Relaxed structures: AgCuNiSn

In AgCuNiSn, every Ni atom was replaced by Co, Pd, Pt or Au. Each began in the structure of AgCuNiSn, and the atoms and the lattice relaxed within its symmetry.

AgCuCoSn (F-43m), spin-polarized, unstable to distortion according to a learned potential, relaxed in PBE (GPAW):
{"group": "F-43m", "cell": {"a": 6.283}, "sites": [["Ag", "4c", 0.25, 0.25, 0.25], ["Co", "4d", 0.25, 0.25, 0.75], ["Cu", "4a", 0, 0, 0], ["Sn", "4b", 0, 0, 0.5]]}

AgCuPdSn (F-43m), unstable to distortion according to a learned potential, relaxed in PBE (GPAW):
{"group": "F-43m", "cell": {"a": 6.45}, "sites": [["Ag", "4c", 0.25, 0.25, 0.25], ["Cu", "4a", 0, 0, 0], ["Pd", "4d", 0.25, 0.25, 0.75], ["Sn", "4b", 0, 0, 0.5]]}

AgCuPtSn (F-43m), unstable to distortion according to a learned potential, relaxed in PBE (GPAW):
{"group": "F-43m", "cell": {"a": 6.455}, "sites": [["Ag", "4c", 0.25, 0.25, 0.25], ["Cu", "4a", 0, 0, 0], ["Pt", "4d", 0.25, 0.25, 0.75], ["Sn", "4b", 0, 0, 0.5]]}

AgCuAuSn (F-43m), unstable to distortion according to a learned potential, relaxed in PBE (GPAW):
{"group": "F-43m", "cell": {"a": 6.623}, "sites": [["Ag", "4c", 0.25, 0.25, 0.25], ["Au", "4d", 0.25, 0.25, 0.75], ["Cu", "4a", 0, 0, 0], ["Sn", "4b", 0, 0, 0.5]]}

AgCuPdSn (F-43m), held on the lattice of AgCuNiSn, relaxed in PBE (GPAW):
{"group": "F-43m", "cell": {"a": 6.297}, "sites": [["Ag", "4c", 0.25, 0.25, 0.25], ["Cu", "4a", 0, 0, 0], ["Pd", "4d", 0.25, 0.25, 0.75], ["Sn", "4b", 0, 0, 0.5]]}
